Triclinic TiGe3N4O2 from first principles

TiGe3N4O2 was built from Ti2N2O (Cmc21; itself made from Si2N2O by substitution) by replacing 75% of the Ti by Ge in an ordered pattern.

How was it computed?
We optimised the atoms and lattice with plane-wave PBEsol in GPAW. For comparison we relaxed it with the machine-learned potential MACE-MPA-0.

Computing times, on virtual CPUs of a shared server
Method | k-points | One run
PBEsol (GPAW) | 5×5×4 | 6 min on 4 CPUs
MACE-MPA-0 | n/a | 1.1 s on 1 CPU
One run is the wall time to compute the 10-atom cell from scratch, at fixed geometry with those k-points, plus any analysis of its bands, orbitals and charges, which differs between methods.

Where are the atoms?
The crystal is triclinic (P1). Its primitive cell in extended XYZ format, in Å:
10
Lattice="4.8029 -0.0135 -2.9332 4.8068 0.0192 2.9401 -0.003 -5.2274 -0.0298" pbc="T T T"
N 2.067 -2.001 -0.725
N 7.609 -4.579 0.743
N 1.997 -4.611 0.715
N 7.504 -1.947 -0.724
O 4.858 -4.101 1.54
O 4.772 -1.639 -1.609
Ge 1.734 -3.804 -0.919
Ge 7.902 -1.164 0.909
Ge 1.64 -1.177 0.887
Ti 7.951 -3.775 -0.947

What does the calculation predict?
Band gap (eV): PBEsol gives 2.86
Formation energy (eV/atom): PBEsol gives −0.886, MACE-MPA-0 gives −0.915
Volume per atom (Å³): PBEsol gives 14.75, MACE-MPA-0 gives 14.71
Bulk modulus (GPa): MACE-MPA-0 gives 48

In PBEsol the gap is indirect; the valence edge is mainly N p; the conduction edge is mainly Ti d. mBJ in the program VASP has no result, as it failed a test of convergence.

What is known of its stability?
At 0 K, MACE-MPA-0 finds no imaginary vibration in a supercell of 80 atoms. Its PBEsol energy of mixing from Ti2N2O and Ge2N2O in the Cmc21 structure is +27 meV/atom.